Relaxed structures: NiPt3Te4

Biaxial strain was applied to NiPt3Te4 in the (001) plane. Positive strain is tensile. Indices refer to the conventional cell of the ordered crystal (Fmmm). On the tetragonal axes of the simpler crystal in which Ni and Pt aren't told apart, (001) is of the type {001}. The atoms and the rest of the lattice relaxed, so that the only stress is the imposed one.

NiPt3Te4 (Fmmm), +1% biaxial strain in the (001) plane, relaxed in r2SCAN (VASP):
{"group": "Fmmm", "cell": {"a": 7.833, "b": 7.989, "c": 13.328}, "sites": [["Ni", "4b", 0, 0, 0.5], ["Pt", "4a", 0, 0, 0], ["Pt", "8f", 0.25, 0.25, 0.25], ["Te", "16n", 0.2427, 0, 0.3766]]}

NiPt3Te4 (Fmmm), +1% biaxial strain in the (001) plane, relaxed in PBEsol (VASP):
{"group": "Fmmm", "cell": {"a": 7.8, "b": 7.976, "c": 13.173}, "sites": [["Ni", "4a", 0, 0, 0], ["Pt", "4b", 0, 0, 0.5], ["Pt", "8f", 0.25, 0.25, 0.25], ["Te", "16n", 0.2418, 0, 0.1234]]}

NiPt3Te4 (Fmmm), +2% biaxial strain in the (001) plane, relaxed in r2SCAN (VASP):
{"group": "Fmmm", "cell": {"a": 7.911, "b": 8.068, "c": 13.223}, "sites": [["Ni", "4a", 0, 0, 0], ["Pt", "4b", 0, 0, 0.5], ["Pt", "8f", 0.25, 0.25, 0.25], ["Te", "16n", 0.2428, 0, 0.1235]]}

NiPt3Te4 (Fmmm), +2% biaxial strain in the (001) plane, relaxed in PBEsol (VASP):
{"group": "Fmmm", "cell": {"a": 7.877, "b": 8.055, "c": 13.071}, "sites": [["Ni", "4b", 0, 0, 0.5], ["Pt", "4a", 0, 0, 0], ["Pt", "8f", 0.25, 0.25, 0.25], ["Te", "16n", 0.242, 0, 0.3765]]}

NiPt3Te4 (Fmmm), +3% biaxial strain in the (001) plane, relaxed in r2SCAN (VASP):
{"group": "Fmmm", "cell": {"a": 7.988, "b": 8.147, "c": 13.126}, "sites": [["Ni", "4a", 0, 0, 0], ["Pt", "4b", 0, 0, 0.5], ["Pt", "8f", 0.25, 0.25, 0.25], ["Te", "16n", 0.243, 0, 0.1236]]}

NiPt3Te4 (Fmmm), +3% biaxial strain in the (001) plane, relaxed in PBEsol (VASP):
{"group": "Fmmm", "cell": {"a": 7.955, "b": 8.134, "c": 12.971}, "sites": [["Ni", "4a", 0, 0, 0], ["Pt", "4b", 0, 0, 0.5], ["Pt", "8f", 0.25, 0.25, 0.25], ["Te", "16n", 0.2423, 0, 0.1235]]}

NiPt3Te4 (Fmmm), +3% biaxial strain in the (001) plane, other dimensions held, relaxed in r2SCAN (VASP):
{"group": "Fmmm", "cell": {"a": 7.988, "b": 8.147, "c": 13.438}, "sites": [["Ni", "4a", 0, 0, 0], ["Pt", "4b", 0, 0, 0.5], ["Pt", "8f", 0.25, 0.25, 0.25], ["Te", "16n", 0.2439, 0, 0.1238]]}

NiPt3Te4 (Fmmm), +3% biaxial strain in the (001) plane, other dimensions held, relaxed in PBEsol (VASP):
{"group": "Fmmm", "cell": {"a": 7.955, "b": 8.134, "c": 13.287}, "sites": [["Ni", "4a", 0, 0, 0], ["Pt", "4b", 0, 0, 0.5], ["Pt", "8f", 0.25, 0.25, 0.25], ["Te", "16n", 0.2431, 0, 0.1237]]}
